Relaxed structures: Ba2BiTaO6

Hydrostatic pressure was applied to Ba2BiTaO6. The atoms and the lattice relaxed at each pressure.

Ba2BiTaO6 (P4/mmm), at 3 GPa, relaxed in PBE (VASP):
{"group": "P4/mmm", "cell": {"a": 4.296, "c": 8.636}, "sites": [["Ba", "2h", 0.5, 0.5, 0.2526], ["Bi", "1b", 0, 0, 0.5], ["O", "2e", 0, 0.5, 0.5], ["O", "2f", 0, 0.5, 0], ["O", "2g", 0, 0, 0.2236], ["Ta", "1a", 0, 0, 0]]}

Ba2BiTaO6 (P4/mmm), at 6 GPa, relaxed in PBE (VASP):
{"group": "P4/mmm", "cell": {"a": 4.265, "c": 8.56}, "sites": [["Ba", "2h", 0.5, 0.5, 0.2516], ["Bi", "1b", 0, 0, 0.5], ["O", "2e", 0, 0.5, 0.5], ["O", "2f", 0, 0.5, 0], ["O", "2g", 0, 0, 0.2252], ["Ta", "1a", 0, 0, 0]]}

Ba2BiTaO6 (P4/mmm), at 12 GPa, relaxed in PBE (VASP):
{"group": "P4/mmm", "cell": {"a": 4.213, "c": 8.439}, "sites": [["Ba", "2h", 0.5, 0.5, 0.251], ["Bi", "1b", 0, 0, 0.5], ["O", "2e", 0, 0.5, 0.5], ["O", "2f", 0, 0.5, 0], ["O", "2g", 0, 0, 0.2273], ["Ta", "1a", 0, 0, 0]]}
